Relaxed structures: Ni7Si4

The amount of Al in Ni7Si4 was varied, by putting it in place of one Si atom (3-fold site) in cells of 33 and 11 atoms. In each cell the atoms and the lattice relaxed.

Ni7Si4 (P-6m2), relaxed in rSCAN (VASP):
{"group": "P-6m2", "cell": {"a": 3.823, "c": 9.739}, "sites": [["Ni", "1f", "2/3", "1/3", 0.5], ["Ni", "2g", 0, 0, 0.1203], ["Ni", "2g", 0, 0, 0.373], ["Ni", "2h", "1/3", "2/3", 0.2434], ["Si", "1c", "1/3", "2/3", 0], ["Si", "1d", "1/3", "2/3", 0.5], ["Si", "2i", "2/3", "1/3", 0.2448]]}

Al substituting for Si (3-fold site) in Ni7Si4 (P-6m2), 8.33% Al, relaxed in PBE (VASP):
{"group": "P-62m", "cell": {"a": 6.708, "c": 9.87}, "sites": [["Al", "1b", 0, 0, 0.5], ["Ni", "2e", 0, 0, 0.2342], ["Ni", "3g", 0, 0.3426, 0.5], ["Ni", "4h", "1/3", "2/3", 0.2435], ["Ni", "6i", 0, 0.6621, 0.1196], ["Ni", "6i", 0, 0.6687, 0.3718], ["Si", "1a", 0, 0, 0], ["Si", "2c", "1/3", "2/3", 0], ["Si", "2d", "1/3", "2/3", 0.5], ["Si", "6i", 0, 0.3315, 0.2494]]}

Al substituting for Si (3-fold site) in Ni7Si4 (P-6m2), 25% Al, relaxed in PBE (VASP):
11
Lattice="3.894 0 0 -1.947 3.3723 0 0 0 9.8903" pbc="T T T"
Si 0 2.248 0
Ni 0 0 1.178
Ni 0 2.248 2.33
Si 1.947 1.124 2.537
Ni 0 0 3.659
Ni 1.947 1.124 4.945
Al 0 2.248 4.945
Ni 0 0 6.231
Si 1.947 1.124 7.353
Ni 0 2.248 7.56
Ni 0 0 8.713

Al substituting for Si (3-fold site) in Ni7Si4 (P-6m2), 25% Al, relaxed in rSCAN (VASP):
11
Lattice="3.8521 0 0 -1.9261 3.3361 0 0 0 9.7795" pbc="T T T"
Si 0 2.224 0
Ni 0 0 1.168
Ni 0 2.224 2.307
Si 1.926 1.112 2.513
Ni 0 0 3.621
Ni 1.926 1.112 4.89
Al 0 2.224 4.89
Ni 0 0 6.158
Si 1.926 1.112 7.267
Ni 0 2.224 7.473
Ni 0 0 8.611
